Relaxed structures: B48AuSi15

A second Au atom was put on Si sites at different distances from the first, in Au-doped B3Si. All runs used one cell of 64 atoms, in which the atoms and the lattice relaxed.

B48AuSi15 (Cm), relaxed in r2SCAN:
{"group": "Cm", "cell": {"a": 14.087, "b": 8.397, "c": 12.333, "beta": 115.87}, "sites": [["Au", "2a", 0.3297, 0.5, 0.919], ["B", "2a", 0.0626, 0.5, 0.6458], ["B", "2a", 0.0662, 0, 0.6691], ["B", "2a", 0.0687, 0.5, 0.9222], ["B", "2a", 0.0704, 0.5, 0.1492], ["B", "2a", 0.0746, 0.5, 0.4256], ["B", "2a", 0.0751, 0, 0.3987], ["B", "2a", 0.0759, 0, 0.1731], ["B", "2a", 0.076, 0, 0.8999], ["B", "2a", 0.4222, 0, 0.5719], ["B", "2a", 0.4241, 0.5, 0.6023], ["B", "2a", 0.4284, 0, 0.8511], ["B", "2a", 0.4285, 0, 0.0773], ["B", "2a", 0.4319, 0, 0.3506], ["B", "2a", 0.4322, 0.5, 0.328], ["B", "2a", 0.4389, 0.5, 0.8382], ["B", "2a", 0.439, 0.5, 0.1027], ["B", "4b", 0.0003, 0.3255, 0.0774], ["B", "4b", 0.0018, 0.3252, 0.4223], ["B", "4b", 0.0019, 0.1746, 0.8306], ["B", "4b", 0.0033, 0.1749, 0.3278], ["B", "4b", 0.0035, 0.1751, 0.1727], ["B", "4b", 0.1108, 0.3896, 0.5583], ["B", "4b", 0.1118, 0.1116, 0.8043], ["B", "4b", 0.1121, 0.3901, 0.0556], ["B", "4b", 0.1157, 0.1116, 0.3067], ["B", "4b", 0.3867, 0.1098, 0.9444], ["B", "4b", 0.3869, 0.111, 0.4402], ["B", "4b", 0.3872, 0.3904, 0.6994], ["B", "4b", 0.3907, 0.3903, 0.1916], ["B", "4b", 0.4955, 0.1752, 0.5754], ["B", "4b", 0.4965, 0.3255, 0.6715], ["B", "4b", 0.4999, 0.1748, 0.9239], ["Si", "2a", 0.1418, 0.5, 0.8212], ["Si", "2a", 0.153, 0, 0.5762], ["Si", "2a", 0.1558, 0.5, 0.3289], ["Si", "2a", 0.1591, 0, 0.0765], ["Si", "2a", 0.3422, 0, 0.6705], ["Si", "2a", 0.3458, 0.5, 0.4237], ["Si", "2a", 0.3474, 0, 0.1721], ["Si", "4b", 0.2488, 0.2243, 0.8469], ["Si", "4b", 0.2489, 0.2716, 0.6599], ["Si", "4b", 0.2515, 0.233, 0.3413], ["Si", "4b", 0.2516, 0.2722, 0.1529]]}

B48AuSi15 (Cm), relaxed in PBEsol:
{"group": "Cm", "cell": {"a": 14.068, "b": 8.347, "c": 12.312, "beta": 115.87}, "sites": [["Au", "2a", 0.3295, 0.5, 0.9185], ["B", "2a", 0.0624, 0.5, 0.6453], ["B", "2a", 0.066, 0, 0.6695], ["B", "2a", 0.0684, 0.5, 0.9221], ["B", "2a", 0.0708, 0.5, 0.149], ["B", "2a", 0.0743, 0.5, 0.4256], ["B", "2a", 0.0747, 0, 0.3984], ["B", "2a", 0.0754, 0, 0.8997], ["B", "2a", 0.0761, 0, 0.1734], ["B", "2a", 0.4223, 0, 0.5719], ["B", "2a", 0.4242, 0.5, 0.6026], ["B", "2a", 0.4283, 0, 0.8514], ["B", "2a", 0.4293, 0, 0.0778], ["B", "2a", 0.432, 0, 0.3509], ["B", "2a", 0.4322, 0.5, 0.3274], ["B", "2a", 0.4382, 0.5, 0.8384], ["B", "2a", 0.439, 0.5, 0.1019], ["B", "4b", 0.0007, 0.3251, 0.0772], ["B", "4b", 0.0016, 0.175, 0.8301], ["B", "4b", 0.0016, 0.3246, 0.4226], ["B", "4b", 0.0032, 0.1754, 0.3271], ["B", "4b", 0.0038, 0.1754, 0.1731], ["B", "4b", 0.1106, 0.3892, 0.5583], ["B", "4b", 0.1115, 0.1118, 0.8045], ["B", "4b", 0.1123, 0.3897, 0.0553], ["B", "4b", 0.1158, 0.1118, 0.3069], ["B", "4b", 0.3869, 0.1113, 0.4401], ["B", "4b", 0.387, 0.11, 0.945], ["B", "4b", 0.3872, 0.3902, 0.6995], ["B", "4b", 0.391, 0.3901, 0.1911], ["B", "4b", 0.4954, 0.1759, 0.575], ["B", "4b", 0.4964, 0.3249, 0.6721], ["B", "4b", 0.4998, 0.1753, 0.9242], ["Si", "2a", 0.1415, 0.5, 0.8208], ["Si", "2a", 0.1526, 0, 0.5764], ["Si", "2a", 0.1557, 0.5, 0.3288], ["Si", "2a", 0.1589, 0, 0.0765], ["Si", "2a", 0.3423, 0, 0.6709], ["Si", "2a", 0.3464, 0.5, 0.4237], ["Si", "2a", 0.3477, 0, 0.1723], ["Si", "4b", 0.2488, 0.2715, 0.6601], ["Si", "4b", 0.249, 0.2243, 0.8479], ["Si", "4b", 0.2515, 0.2334, 0.3411], ["Si", "4b", 0.2518, 0.2719, 0.1521]]}

B48AuSi15 (Cm), relaxed in r2SCAN+D3(BJ):
{"group": "Cm", "cell": {"a": 14.04, "b": 8.359, "c": 12.293, "beta": 115.85}, "sites": [["Au", "2a", 0.3296, 0.5, 0.9193], ["B", "2a", 0.0626, 0.5, 0.6457], ["B", "2a", 0.0663, 0, 0.6691], ["B", "2a", 0.0687, 0.5, 0.922], ["B", "2a", 0.0707, 0.5, 0.1493], ["B", "2a", 0.0746, 0.5, 0.4255], ["B", "2a", 0.0751, 0, 0.3988], ["B", "2a", 0.0759, 0, 0.9], ["B", "2a", 0.0763, 0, 0.1733], ["B", "2a", 0.4221, 0, 0.5719], ["B", "2a", 0.424, 0.5, 0.6022], ["B", "2a", 0.4282, 0, 0.8511], ["B", "2a", 0.4286, 0, 0.0775], ["B", "2a", 0.4317, 0, 0.3505], ["B", "2a", 0.4321, 0.5, 0.3279], ["B", "2a", 0.4385, 0.5, 0.8383], ["B", "2a", 0.4393, 0.5, 0.1026], ["B", "4b", 0.0004, 0.3253, 0.0774], ["B", "4b", 0.0017, 0.1748, 0.8304], ["B", "4b", 0.0017, 0.325, 0.4223], ["B", "4b", 0.0032, 0.1751, 0.3277], ["B", "4b", 0.0037, 0.1753, 0.1729], ["B", "4b", 0.1109, 0.3893, 0.5583], ["B", "4b", 0.1118, 0.1119, 0.8045], ["B", "4b", 0.1124, 0.3898, 0.0555], ["B", "4b", 0.116, 0.1119, 0.3071], ["B", "4b", 0.3866, 0.1101, 0.9446], ["B", "4b", 0.3867, 0.1113, 0.4401], ["B", "4b", 0.387, 0.3901, 0.6992], ["B", "4b", 0.3907, 0.3901, 0.1913], ["B", "4b", 0.4954, 0.1755, 0.5753], ["B", "4b", 0.4964, 0.3253, 0.6716], ["B", "4b", 0.4999, 0.175, 0.9239], ["Si", "2a", 0.1417, 0.5, 0.821], ["Si", "2a", 0.153, 0, 0.5763], ["Si", "2a", 0.1559, 0.5, 0.329], ["Si", "2a", 0.1592, 0, 0.0765], ["Si", "2a", 0.3421, 0, 0.6705], ["Si", "2a", 0.3459, 0.5, 0.4237], ["Si", "2a", 0.3474, 0, 0.172], ["Si", "4b", 0.2488, 0.2247, 0.8471], ["Si", "4b", 0.2489, 0.2709, 0.6597], ["Si", "4b", 0.2515, 0.2336, 0.3414], ["Si", "4b", 0.2517, 0.2716, 0.1526]]}

B24AuSi7 (Cm), close pair, spin-polarized, relaxed in r2SCAN:
{"group": "Cm", "cell": {"a": 14.109, "b": 8.438, "c": 12.406, "beta": 116.03}, "sites": [["Au", "2a", 0.1501, 0.5, 0.8251], ["Au", "2a", 0.3495, 0.5, 0.9262], ["B", "2a", 0.0582, 0.5, 0.6386], ["B", "2a", 0.0657, 0.5, 0.9246], ["B", "2a", 0.067, 0, 0.6681], ["B", "2a", 0.0699, 0.5, 0.149], ["B", "2a", 0.0736, 0, 0.1734], ["B", "2a", 0.0739, 0.5, 0.4251], ["B", "2a", 0.0749, 0, 0.3999], ["B", "2a", 0.0765, 0, 0.8984], ["B", "2a", 0.4208, 0, 0.5708], ["B", "2a", 0.4252, 0.5, 0.6009], ["B", "2a", 0.4279, 0, 0.0762], ["B", "2a", 0.4281, 0, 0.8506], ["B", "2a", 0.4314, 0, 0.3504], ["B", "2a", 0.4322, 0.5, 0.3306], ["B", "2a", 0.4357, 0.5, 0.1096], ["B", "2a", 0.4392, 0.5, 0.8292], ["B", "4b", 0.0012, 0.3255, 0.4222], ["B", "4b", 0.0016, 0.1751, 0.1741], ["B", "4b", 0.0028, 0.1754, 0.8279], ["B", "4b", 0.0029, 0.1745, 0.3296], ["B", "4b", 0.1104, 0.3903, 0.5578], ["B", "4b", 0.1118, 0.3889, 0.0563], ["B", "4b", 0.1128, 0.1088, 0.8029], ["B", "4b", 0.1145, 0.1111, 0.3071], ["B", "4b", 0.386, 0.1111, 0.4394], ["B", "4b", 0.3867, 0.1091, 0.9436], ["B", "4b", 0.3881, 0.3897, 0.6963], ["B", "4b", 0.3897, 0.3897, 0.1957], ["B", "4b", 0.495, 0.1752, 0.5741], ["B", "4b", 0.4975, 0.3252, 0.6705], ["B", "4b", 0.499, 0.1749, 0.0775], ["B", "4b", 0.4998, 0.1756, 0.9233], ["Si", "2a", 0.1549, 0, 0.5769], ["Si", "2a", 0.1553, 0.5, 0.3288], ["Si", "2a", 0.157, 0, 0.0761], ["Si", "2a", 0.3415, 0, 0.6699], ["Si", "2a", 0.3454, 0.5, 0.4239], ["Si", "2a", 0.3465, 0, 0.1713], ["Si", "4b", 0.2494, 0.2764, 0.6619], ["Si", "4b", 0.2497, 0.221, 0.8464], ["Si", "4b", 0.2501, 0.2322, 0.3415], ["Si", "4b", 0.2506, 0.2718, 0.155]]}

B24AuSi7 (Cm), close pair, spin-polarized, relaxed in PBEsol:
{"group": "Cm", "cell": {"a": 14.091, "b": 8.377, "c": 12.391, "beta": 116.03}, "sites": [["Au", "2a", 0.15, 0.5, 0.8247], ["Au", "2a", 0.3496, 0.5, 0.9258], ["B", "2a", 0.0583, 0.5, 0.639], ["B", "2a", 0.0661, 0.5, 0.9241], ["B", "2a", 0.067, 0, 0.6685], ["B", "2a", 0.0702, 0.5, 0.1488], ["B", "2a", 0.0735, 0.5, 0.4251], ["B", "2a", 0.0735, 0, 0.1737], ["B", "2a", 0.0744, 0, 0.3996], ["B", "2a", 0.076, 0, 0.8982], ["B", "2a", 0.421, 0, 0.5709], ["B", "2a", 0.4255, 0.5, 0.601], ["B", "2a", 0.4281, 0, 0.8511], ["B", "2a", 0.4285, 0, 0.0767], ["B", "2a", 0.4313, 0, 0.3507], ["B", "2a", 0.4322, 0.5, 0.3302], ["B", "2a", 0.4355, 0.5, 0.1091], ["B", "2a", 0.4387, 0.5, 0.8289], ["B", "4b", 0.0009, 0.3249, 0.4225], ["B", "4b", 0.0018, 0.1757, 0.1746], ["B", "4b", 0.0026, 0.176, 0.8273], ["B", "4b", 0.0027, 0.175, 0.329], ["B", "4b", 0.1101, 0.3899, 0.5576], ["B", "4b", 0.1119, 0.3886, 0.0561], ["B", "4b", 0.1126, 0.1094, 0.8031], ["B", "4b", 0.1144, 0.1114, 0.3073], ["B", "4b", 0.3859, 0.1114, 0.4394], ["B", "4b", 0.3872, 0.1096, 0.9443], ["B", "4b", 0.3882, 0.3895, 0.6962], ["B", "4b", 0.3898, 0.3894, 0.1956], ["B", "4b", 0.495, 0.1758, 0.5736], ["B", "4b", 0.4975, 0.3245, 0.671], ["B", "4b", 0.4995, 0.1754, 0.0773], ["B", "4b", 0.4999, 0.1762, 0.9238], ["Si", "2a", 0.1545, 0, 0.577], ["Si", "2a", 0.155, 0.5, 0.3285], ["Si", "2a", 0.1564, 0, 0.076], ["Si", "2a", 0.3418, 0, 0.6706], ["Si", "2a", 0.3458, 0.5, 0.4239], ["Si", "2a", 0.3467, 0, 0.1716], ["Si", "4b", 0.2493, 0.2765, 0.6618], ["Si", "4b", 0.25, 0.2214, 0.8468], ["Si", "4b", 0.25, 0.2326, 0.3415], ["Si", "4b", 0.2507, 0.2713, 0.1545]]}

B24AuSi7 (P1), middle pair, relaxed in r2SCAN:
64
Lattice="-4.2405 6.3067 3.0792 4.2487 6.315 3.0736 -4.2323 6.3147 -9.2418" pbc="T T T"
B -4.241 7.079 -7.6
B -3.321 7.698 -6.21
B -5.166 11.218 -6.171
B -3.315 11.208 -6.165
Si -6.158 9.448 -5.834
Si -2.312 9.449 -5.825
B -2.751 6.284 -5.23
B -5.709 12.641 -5.224
B -2.755 12.624 -5.21
B -4.237 7.163 -4.777
B -4.241 11.747 -4.759
B -4.229 13.548 -4.786
B 0.018 11.666 -4.507
B -1.481 6.308 -4.052
B -6.993 12.587 -4.069
B -1.469 12.575 -4.058
Si -1.945 9.451 -3.502
B -0.904 7.741 -3.125
Si -4.248 8.269 -3.076
Si -4.259 10.652 -3.075
B -0.909 11.156 -3.098
B 0.969 11.168 -3.108
B -0.918 13.999 -3.128
Si -4.221 14.55 -3.111
Si -4.22 16.918 -3.123
B -0.96 4.929 -3.027
Si -1.927 3.176 -2.608
B -1.483 6.412 -2.103
B -1.457 12.556 -2.134
B 0.037 7.297 -1.713
B 0.045 11.673 -1.716
B -0.029 5.521 -1.638
B -4.282 7.292 -1.35
B -4.267 11.663 -1.379
B -4.225 13.47 -1.435
B -2.755 12.554 -0.973
B -2.765 6.421 -0.921
Si -2.258 15.746 -0.441
B -3.277 14.019 -0.056
Si -0.046 4.475 0.01
B -3.302 4.929 -0.034
Si 0.186 8.315 -0.016
Si 0.143 10.701 -0.007
Au -0.006 2.116 0.052
B -3.458 7.746 0.117
B -3.425 11.214 0.06
Au -2.096 9.448 0.231
B -2.756 12.63 0.949
B -2.772 6.317 0.986
B 2.745 6.254 0.967
B -4.296 7.066 1.488
B -0.002 5.44 1.69
B 0.032 7.217 1.671
B 0.033 11.815 1.656
B -1.473 6.327 2.125
B 1.48 6.296 2.14
B -1.482 12.646 2.119
Si -1.95 9.516 2.812
Si 1.961 9.527 2.772
B -0.89 11.213 3.016
B -0.905 7.764 3.052
B 0.945 7.759 3.079
B -0.971 14.026 3.153
B 0.002 11.65 4.449

B24AuSi7 (P1), far pair, relaxed in r2SCAN:
64
Lattice="-4.2542 6.3196 3.0684 4.2416 6.3157 3.0591 -4.2404 6.3356 -9.2184" pbc="T T T"
B -4.286 7.107 -7.591
B -3.451 7.712 -6.166
Au -2.132 9.462 -6.078
B -3.448 11.241 -6.146
B -5.216 11.264 -6.143
Si -6.162 9.477 -5.824
B -2.78 6.309 -5.199
B -2.769 12.604 -5.22
B -5.732 12.698 -5.181
B -4.295 7.163 -4.751
B -4.211 13.555 -4.764
B -4.281 11.77 -4.734
B 0.026 11.695 -4.511
B -1.476 6.308 -4.057
B -1.492 12.57 -4.073
B -7.021 12.664 -4.034
Si -1.976 9.461 -3.528
B -0.923 7.754 -3.163
Si -4.297 8.27 -3.069
Si -4.278 10.669 -3.072
B -0.931 11.173 -3.128
B 0.954 11.202 -3.1
B -0.974 14 -3.128
Si -4.106 14.582 -3.105
Si -4.119 16.957 -3.134
B -0.944 4.927 -3.035
Si -1.941 3.18 -2.613
B -1.49 6.401 -2.13
B -1.507 12.565 -2.145
B -0.019 5.54 -1.656
B -0.007 7.326 -1.723
B -0.012 11.674 -1.716
B -4.254 11.687 -1.374
B -4.223 13.49 -1.447
B -4.255 7.299 -1.344
B -2.771 6.393 -0.956
B -2.774 12.591 -0.966
Si -2.286 15.794 -0.451
B -3.305 14.065 -0.057
Si -0.122 4.492 0.002
Si -0.007 8.326 -0.013
Si 0.002 10.698 -0.001
Au 0.098 2.148 0.061
B -5.191 7.753 0.082
B -3.337 7.769 0.078
B -3.337 11.233 0.053
Si -2.332 9.501 0.491
B -2.773 6.322 0.967
B 2.77 6.268 0.97
B -2.78 12.696 0.961
B -4.26 7.1 1.465
B -0.001 11.825 1.649
B -0.056 5.45 1.68
B -0.001 7.218 1.666
B 1.469 6.273 2.112
B -1.499 6.354 2.133
B -1.488 12.684 2.122
Si 1.946 9.505 2.75
Si -1.903 9.517 2.813
B -0.905 11.228 3.03
B 0.931 11.237 3.02
B 0.949 7.735 3.059
B -0.89 7.764 3.077
B 0.023 11.689 4.431

B24AuSi7 (P1), far pair, relaxed in r2SCAN+D3(BJ):
64
Lattice="-4.2345 6.2988 3.0571 4.2257 6.2974 3.048 -4.221 6.3154 -9.1862" pbc="T T T"
B -4.269 7.081 -7.567
B -3.436 7.691 -6.147
Au -2.118 9.429 -6.069
B -5.193 11.227 -6.125
B -3.43 11.2 -6.127
Si -6.133 9.446 -5.803
B -2.766 6.291 -5.182
B -2.753 12.56 -5.204
B -5.706 12.657 -5.165
B -4.277 7.141 -4.735
B -4.261 11.729 -4.717
B -4.189 13.51 -4.746
B 0.03 11.656 -4.495
B -1.485 12.529 -4.059
B -1.469 6.287 -4.042
B -6.986 12.622 -4.02
Si -1.969 9.432 -3.523
B -0.92 7.73 -3.152
Si -4.274 8.243 -3.056
Si -4.254 10.633 -3.061
B -0.926 11.136 -3.116
B 0.956 11.167 -3.088
B -0.97 13.956 -3.121
Si -4.081 14.537 -3.097
Si -4.096 16.904 -3.125
B -0.941 4.908 -3.026
Si -1.94 3.171 -2.604
B -1.484 6.38 -2.125
B -1.5 12.525 -2.139
B -0.017 5.523 -1.651
B -0.006 7.305 -1.715
B -0.009 11.637 -1.708
B -4.233 11.647 -1.371
B -4.202 13.447 -1.445
B -4.234 7.277 -1.338
B -2.755 6.374 -0.951
B -2.758 12.549 -0.963
Si -2.266 15.743 -0.445
B -3.286 14.02 -0.058
Si -0.118 4.483 0.001
B -3.294 4.907 -0.037
Si -0.005 8.302 -0.013
Si 0.005 10.665 -0.002
Au 0.097 2.144 0.065
B -5.17 7.732 0.081
B -3.318 7.749 0.078
B -3.317 11.193 0.052
Si -2.31 9.472 0.489
B -2.759 6.305 0.964
B 2.758 6.253 0.966
B -2.763 12.655 0.957
B -4.242 7.082 1.462
B 0.004 11.789 1.641
B -0.054 5.434 1.672
B 0.003 7.198 1.66
B -1.492 6.337 2.125
B 1.467 6.253 2.105
B -1.478 12.647 2.115
Si 1.943 9.478 2.74
Si -1.895 9.491 2.81
B 0.95 7.712 3.05
B -0.899 11.195 3.02
B -0.885 7.741 3.067
B 0.025 11.657 4.418
